Relaxed structures: HfNbO4

In HfNbO4, one Hf atom in 4 was replaced by Y, La or Bi. All runs used one cell of 24 atoms, in which the atoms and the lattice relaxed.

Y substituting for Hf in HfNbO4 (P-4m2), 1 in 4, relaxed in PBEsol (VASP):
{"group": "I-4m2", "cell": {"a": 7.112, "c": 10.229}, "sites": [["Hf", "2d", 0, 0.5, 0.75], ["Hf", "4e", 0, 0, 0.2553], ["Nb", "8g", 0.2458, 0.2458, 0], ["O", "8i", 0, 0.229, 0.1388], ["O", "8i", 0, 0.2444, 0.6501], ["O", "8i", 0, 0.2495, 0.408], ["O", "8i", 0, 0.277, 0.9027], ["Y", "2c", 0, 0.5, 0.25]]}

La substituting for Hf in HfNbO4 (P-4m2), 1 in 4, relaxed in PBEsol (VASP):
{"group": "I-4", "cell": {"a": 7.275, "c": 10.47}, "sites": [["Hf", "2d", 0, 0.5, 0.75], ["Hf", "4e", 0, 0, 0.2863], ["La", "2c", 0, 0.5, 0.25], ["Nb", "8g", 0.1818, 0.7531, 0.9877], ["O", "8g", 0.019, 0.2027, 0.1401], ["O", "8g", 0.0567, 0.3153, 0.9159], ["O", "8g", 0.0579, 0.2291, 0.4025], ["O", "8g", 0.0958, 0.2554, 0.6699]]}

Bi substituting for Hf in HfNbO4 (P-4m2), 1 in 4, relaxed in PBEsol (VASP):
{"group": "I-4", "cell": {"a": 7.247, "c": 10.499}, "sites": [["Bi", "2a", 0, 0, 0], ["Hf", "2b", 0, 0, 0.5], ["Hf", "4f", 0, 0.5, 0.0349], ["Nb", "8g", 0.183, 0.2534, 0.7371], ["O", "8g", 0.0187, 0.7089, 0.8898], ["O", "8g", 0.0558, 0.8135, 0.664], ["O", "8g", 0.0571, 0.7292, 0.1529], ["O", "8g", 0.0943, 0.7547, 0.4193]]}
